Relaxed structures: ZrPtPdIn

Films of ZrPtPdIn with (110) faces were cut to different thicknesses. Each has the bulk's composition, and bare surfaces. The in-plane lattice was held at the bulk's, and all atoms relaxed.

The (110) surface of ZrPtPdIn (F-43m), 4.6 Å film, relaxed in r2SCAN:
8
Lattice="6.5926 0 0 0 4.6617 0 0 0 15.3151" pbc="T T F"
In 0.018 2.331 6.3
Pd 4.877 0 6.509
Pt 1.733 0 6.607
Zr 3.261 2.331 6.765
Zr 6.557 0 8.55
Pt 5.029 2.331 8.708
Pd 1.581 2.331 8.806
In 3.314 0 9.015

The (110) surface of ZrPtPdIn (F-43m), 4.6 Å film, relaxed in PBEsol:
8
Lattice="6.5485 0 0 0 4.6305 0 0 0 15.3151" pbc="T T F"
In 0.016 2.315 6.305
Pd 4.84 0 6.539
Pt 1.722 0 6.614
Zr 3.245 2.315 6.755
Zr 6.519 0 8.56
Pt 4.996 2.315 8.701
Pd 1.566 2.315 8.776
In 3.29 0 9.01

The (110) surface of ZrPtPdIn (F-43m), 6.9 Å film, relaxed in r2SCAN:
12
Lattice="6.5926 0 0 0 4.6617 0 0 0 17.6302" pbc="T T F"
In 0.012 2.331 6.365
Pd 4.988 0 6.581
Zr 3.273 2.331 6.562
Pt 1.681 0 6.663
In 3.319 0 8.815
Zr 6.563 0 8.815
Pd 1.609 2.331 8.815
Pt 4.859 2.331 8.815
Pt 1.681 0 10.967
Pd 4.988 0 11.049
Zr 3.273 2.331 11.068
In 0.012 2.331 11.265

The (110) surface of ZrPtPdIn (F-43m), 6.9 Å film, relaxed in PBEsol:
12
Lattice="6.5485 0 0 0 4.6305 0 0 0 17.6302" pbc="T T F"
In 0.01 2.315 6.385
Pd 4.948 0 6.603
Zr 3.251 2.315 6.575
Pt 1.666 0 6.667
In 3.295 0 8.815
Zr 6.524 0 8.815
Pd 1.609 2.315 8.815
Pt 4.84 2.315 8.815
Pt 1.666 0 10.963
Pd 4.948 0 11.027
Zr 3.251 2.315 11.056
In 0.01 2.315 11.245

The (110) surface of ZrPtPdIn (F-43m), 9.3 Å film, relaxed in r2SCAN:
16
Lattice="6.5926 0 0 0 4.6617 0 0 0 19.9453" pbc="T T F"
In 0.021 2.331 6.348
Zr 3.279 2.331 6.518
Pd 4.94 0 6.609
Pt 1.701 0 6.688
Pd 1.661 2.331 8.733
Zr 6.574 0 8.787
Pt 4.891 2.331 8.751
In 3.303 0 8.9
In 0.007 2.331 11.045
Pt 1.595 0 11.194
Pd 4.957 0 11.212
Zr 3.278 2.331 11.159
Pd 1.643 2.331 13.336
Pt 4.997 2.331 13.257
Zr 6.576 0 13.427
In 3.318 0 13.598

The (110) surface of ZrPtPdIn (F-43m), 9.3 Å film, relaxed in PBEsol:
16
Lattice="6.5485 0 0 0 4.6305 0 0 0 19.9453" pbc="T T F"
In 0.019 2.315 6.371
Zr 3.254 2.315 6.524
Pd 4.899 0 6.647
Pt 1.689 0 6.705
Pd 1.66 2.315 8.734
Pt 4.859 2.315 8.743
Zr 6.534 0 8.8
In 3.279 0 8.921
In 0.005 2.315 11.024
Zr 3.26 2.315 11.145
Pt 1.585 0 11.203
Pd 4.935 0 11.211
Pt 4.963 2.315 13.241
Pd 1.625 2.315 13.298
Zr 6.529 0 13.421
In 3.293 0 13.574
